Relaxed structures: La2Ag3Cu2

In La2Ag3Cu2, one Ag atom in 12 (11-fold site) was replaced by In, Au or Pb. All runs used one cell of 28 atoms, in which the atoms and the lattice relaxed.

La2Ag3Cu2 (C2/m), relaxed in HSE06:
{"group": "C2/m", "cell": {"a": 10.262, "b": 4.28, "c": 7.08, "beta": 100.17}, "sites": [["Ag", "2a", 0, 0, 0], ["Ag", "4i", 0.1887, 0.5, 0.8654], ["Cu", "4i", 0.0823, 0, 0.6546], ["La", "4i", 0.1246, 0.5, 0.3231]]}

La2Ag3Cu2 (C2/m), relaxed in HSE12s:
{"group": "C2/m", "cell": {"a": 10.332, "b": 4.294, "c": 7.105, "beta": 99.66}, "sites": [["Ag", "2a", 0, 0, 0], ["Ag", "4i", 0.1879, 0.5, 0.8654], ["Cu", "4i", 0.0825, 0, 0.654], ["La", "4i", 0.1255, 0.5, 0.3225]]}

In substituting for Ag (11-fold site) in La2Ag3Cu2 (C2/m), 1 in 12, relaxed in r2SCAN:
28
Lattice="-0.9496 4.1596 7.0366 -0.9496 -4.1596 7.0366 10.3135 0 0.0177" pbc="T T T"
In 3.158 0 0.933
La 6.225 0 2.354
Cu 9.165 0 2.461
Cu 0.203 0 4.547
Cu 5.387 -2.084 4.622
Cu 5.387 2.084 4.622
La 8.347 -2.093 4.769
La 3.207 0 4.756
La 8.347 2.093 4.769
Ag 1.051 -2.054 6.056
Ag 6.2 0 6.119
Ag 1.051 2.054 6.056
Ag 9.356 0 7.028
Ag 4.198 -2.117 7.063
Ag 4.198 2.117 7.063
Ag 7.351 -2.088 7.974
Ag 2.204 0 7.997
Ag 7.351 2.088 7.974
La 0.008 -2.037 9.326
La 5.215 0 9.307
La 0.008 2.037 9.326
Cu 8.153 0 9.483
Cu 3.056 -2.059 9.554
Cu 3.056 2.059 9.554
Cu -0.746 0 11.588
La 2.28 0 11.765
Ag 5.269 0 13.173
Ag -1.833 0 14.072

In substituting for Ag (11-fold site) in La2Ag3Cu2 (C2/m), 1 in 12, relaxed in PBEsol:
28
Lattice="-0.962 4.0934 6.9532 -0.962 -4.0934 6.9532 10.1635 0 -0.0209" pbc="T T T"
Ag 0.052 0 0.003
In 3.089 0 0.882
La 6.121 0 2.312
Cu 9.017 0 2.39
Cu 5.298 -2.052 4.547
Cu 0.19 0 4.491
Cu 5.298 2.052 4.547
La 8.21 -2.057 4.673
La 3.143 0 4.68
La 8.21 2.057 4.673
Ag 1.027 -2.018 6.003
Ag 6.108 0 6.045
Ag 1.027 2.018 6.003
Ag 9.191 0 6.907
Ag 4.115 -2.081 6.957
Ag 4.115 2.081 6.957
Ag 7.2 -2.055 7.829
Ag 7.2 2.055 7.829
Ag 2.127 0 7.861
La -0.024 -1.999 9.222
La 5.104 0 9.182
La -0.024 1.999 9.222
Cu 7.995 0 9.337
Cu 2.97 -2.023 9.413
Cu 2.97 2.023 9.413
Cu -0.768 0 11.459
La 2.201 0 11.594
Ag 5.157 0 13.012

In substituting for Ag (11-fold site) in La2Ag3Cu2 (C2/m), 1 in 12, relaxed in HSE06:
28
Lattice="-0.915 4.1836 7.1466 -0.915 -4.1836 7.1466 10.3473 0 0.0732" pbc="T T T"
In 3.17 0 0.959
La 6.248 0 2.405
Cu 9.198 0 2.545
Cu 0.24 0 4.616
Cu 5.436 -2.093 4.728
Cu 5.436 2.093 4.728
La 8.402 -2.101 4.905
La 3.252 0 4.87
La 8.402 2.101 4.905
Ag 1.1 -2.068 6.159
Ag 1.1 2.068 6.159
Ag 6.255 0 6.26
Ag -0.912 0 7.122
Ag 4.233 -2.14 7.203
Ag 4.233 2.14 7.203
Ag 7.413 -2.097 8.139
Ag 2.24 0 8.138
Ag 7.413 2.097 8.139
La 0.056 -2.058 9.46
La 5.281 0 9.471
La 0.056 2.058 9.46
Cu 3.104 -2.069 9.735
Cu 8.229 0 9.685
Cu 3.104 2.069 9.735
Cu -0.682 0 11.765
La 2.354 0 11.994
Ag 5.361 0 13.424
Ag -1.742 0 14.291

Au substituting for Ag (11-fold site) in La2Ag3Cu2 (C2/m), 1 in 12, relaxed in r2SCAN:
28
Lattice="-1.0958 4.2506 6.8854 -1.0958 -4.2506 6.8854 10.209 0 -0.2118" pbc="T T T"
Au 3.028 0 0.988
La 6 0 2.056
Cu 8.987 0 2.18
Cu 5.218 -2.12 4.39
La 8.189 -2.107 4.438
Cu 5.218 2.12 4.39
La 8.189 2.107 4.438
Cu 0.123 0 4.49
La 3.079 0 4.534
Ag 6.066 0 5.816
Ag 0.965 -2.138 5.919
Ag 0.965 2.138 5.919
Ag 4.017 -2.069 6.783
Ag 4.017 2.069 6.783
Ag -1.094 0 6.879
Ag 7.051 -2.125 7.633
Ag 7.051 2.125 7.633
Ag 1.953 0 7.733
La 4.941 0 9.026
La -0.158 -2.139 9.078
Cu 7.907 0 9.052
La -0.158 2.139 9.078
Cu 2.808 -2.088 9.188
Cu 2.808 2.088 9.188
Cu -0.992 0 11.351
La 1.981 0 11.531
Ag 5.002 0 12.683
Ag 7.992 0 13.533

Au substituting for Ag (11-fold site) in La2Ag3Cu2 (C2/m), 1 in 12, relaxed in PBEsol:
28
Lattice="-1.086 4.1663 6.8205 -1.086 -4.1663 6.8205 10.0746 0 -0.2166" pbc="T T T"
Au 2.984 0 0.928
La 5.924 0 2.046
Cu 8.865 0 2.156
Cu 5.152 -2.078 4.342
Cu 5.152 2.078 4.342
La 8.074 -2.069 4.388
La 8.074 2.069 4.388
Cu 0.122 0 4.453
La 3.031 0 4.484
Ag 5.986 0 5.779
Ag 0.952 -2.097 5.888
Ag 0.952 2.097 5.888
Ag 3.957 -2.039 6.713
Ag 3.957 2.039 6.713
Ag -1.086 0 6.816
Ag 6.951 -2.084 7.534
Ag 6.951 2.084 7.534
Ag 1.917 0 7.633
La 4.875 0 8.936
La -0.161 -2.095 9.004
Cu 7.791 0 8.963
La -0.161 2.095 9.004
Cu 2.756 -2.051 9.094
Cu 2.756 2.051 9.094
Cu -0.978 0 11.249
La 1.947 0 11.398
Ag 4.922 0 12.585
Ag 7.885 0 13.405

Au substituting for Ag (11-fold site) in La2Ag3Cu2 (C2/m), 1 in 12, relaxed in HSE06:
28
Lattice="-1.075 4.2825 6.9761 -1.075 -4.2825 6.9761 10.2531 0 -0.1767" pbc="T T T"
Au 3.04 0 1.007
La 6.02 0 2.082
Cu 9.021 0 2.249
Cu 5.266 -2.135 4.466
La 8.246 -2.125 4.549
Cu 5.266 2.135 4.466
La 8.246 2.125 4.549
Cu 0.152 0 4.551
La 3.116 0 4.624
Ag 6.119 0 5.922
Ag 0.999 -2.158 6.011
Ag 0.999 2.158 6.011
Ag 4.051 -2.087 6.891
Ag 4.051 2.087 6.891
Ag -1.073 0 6.971
Ag 7.106 -2.142 7.764
Ag 1.982 0 7.846
Ag 7.106 2.142 7.764
La 4.99 0 9.145
La -0.128 -2.16 9.183
Cu 7.965 0 9.212
La -0.128 2.16 9.183
Cu 2.841 -2.109 9.328
Cu 2.841 2.109 9.328
Cu -0.939 0 11.496
La 2.042 0 11.717
Ag 5.079 0 12.877
Ag 8.089 0 13.75

Pb substituting for Ag (11-fold site) in La2Ag3Cu2 (C2/m), 1 in 12, relaxed in r2SCAN:
28
Lattice="-0.8999 4.1817 7.0284 -0.8999 -4.1817 7.0284 10.357 0 0.0988" pbc="T T T"
Pb 3.201 0 0.975
La 6.284 0 2.4
Cu 9.217 0 2.515
Cu 0.224 0 4.5
Cu 5.44 -2.086 4.675
Cu 5.44 2.086 4.675
La 8.406 -2.09 4.828
La 3.255 0 4.755
La 8.406 2.09 4.828
Ag 1.041 -2.029 6.011
Ag 1.041 2.029 6.011
Ag 6.274 0 6.162
Ag 4.34 -2.062 7.129
Ag 9.436 0 7.091
Ag 4.34 2.062 7.129
Ag 7.45 -2.087 8.039
Ag 2.317 0 8.017
Ag 7.45 2.087 8.039
La 0.082 -2.043 9.309
La 0.082 2.043 9.309
La 5.337 0 9.404
Cu 8.276 0 9.542
Cu 3.161 -2.012 9.623
Cu 3.161 2.012 9.623
Cu -0.689 0 11.565
La 2.361 0 11.844
Ag 5.382 0 13.197
Ag 8.537 0 14.11

Pb substituting for Ag (11-fold site) in La2Ag3Cu2 (C2/m), 1 in 12, relaxed in PBEsol:
28
Lattice="-0.9219 4.1112 6.9531 -0.9219 -4.1112 6.9531 10.1974 0 0.0449" pbc="T T T"
Pb 3.116 0 0.919
La 6.166 0 2.358
Cu 9.056 0 2.429
Cu 0.205 0 4.449
Cu 5.344 -2.055 4.603
Cu 5.344 2.055 4.603
La 8.259 -2.059 4.721
La 3.185 0 4.679
La 8.259 2.059 4.721
Ag 1.021 -1.989 5.973
Ag 1.021 1.989 5.973
Ag 6.173 0 6.086
Ag 4.222 -2.032 7.022
Ag 9.25 0 6.96
Ag 4.222 2.032 7.022
Ag 7.275 -2.057 7.882
Ag 2.212 0 7.877
Ag 7.275 2.057 7.882
La 0.029 -1.998 9.218
La 0.029 1.998 9.218
La 5.205 0 9.269
Cu 8.088 0 9.387
Cu 3.056 -1.972 9.485
Cu 3.056 1.972 9.485
Cu -0.716 0 11.45
La 2.274 0 11.676
Ag 5.251 0 13.053
Ag 8.349 0 13.914

Pb substituting for Ag (11-fold site) in La2Ag3Cu2 (C2/m), 1 in 12, relaxed in HSE06:
28
Lattice="-0.8729 4.2131 7.1388 -0.8729 -4.2131 7.1388 10.361 0 0.1407" pbc="T T T"
Pb 3.197 0 0.992
La 6.281 0 2.443
Cu 9.224 0 2.587
Cu 0.255 0 4.574
Cu 5.466 -2.098 4.773
Cu 5.466 2.098 4.773
La 3.284 0 4.858
La 8.436 -2.102 4.957
La 8.436 2.102 4.957
Ag 1.09 -2.045 6.116
Ag 1.09 2.045 6.116
Ag 6.301 0 6.294
Ag 4.335 -2.092 7.257
Ag 9.483 0 7.25
Ag 4.335 2.092 7.257
Ag 2.328 0 8.149
Ag 7.475 -2.102 8.195
Ag 7.475 2.102 8.195
La 0.118 -2.066 9.447
La 0.118 2.066 9.447
La 5.372 0 9.553
Cu 8.315 0 9.733
Cu 3.183 -2.027 9.796
Cu 3.183 2.027 9.796
Cu -0.634 0 11.746
La 2.412 0 12.062
Ag 5.445 0 13.438
Ag -1.732 0 14.234

Pb substituting for Ag (11-fold site) in La2Ag3Cu2 (C2/m), 1 in 12, relaxed in HSE12s:
28
Lattice="-0.8631 4.2356 7.1534 -0.8631 -4.2356 7.1534 10.4283 0 0.1641" pbc="T T T"
Pb 3.232 0 1.011
La 6.332 0 2.448
Cu 9.291 0 2.62
Cu 0.268 0 4.593
Cu 5.507 -2.108 4.789
Cu 5.507 2.108 4.789
La 3.305 0 4.87
La 8.491 -2.108 4.99
La 8.491 2.108 4.99
Ag 1.097 -2.06 6.138
Ag 1.097 2.06 6.138
Ag 6.342 0 6.32
Ag 4.386 -2.098 7.28
Ag 9.556 0 7.292
Ag 4.386 2.098 7.28
Ag 7.553 -2.111 8.235
Ag 2.375 0 8.172
Ag 7.553 2.111 8.235
La 0.154 -2.079 9.467
La 0.154 2.079 9.467
La 5.44 0 9.59
Cu 3.226 -2.04 9.818
Cu 8.395 0 9.782
Cu 3.226 2.04 9.818
Cu -0.614 0 11.775
La 2.441 0 12.103
Ag 5.503 0 13.472
Ag 8.702 0 14.428
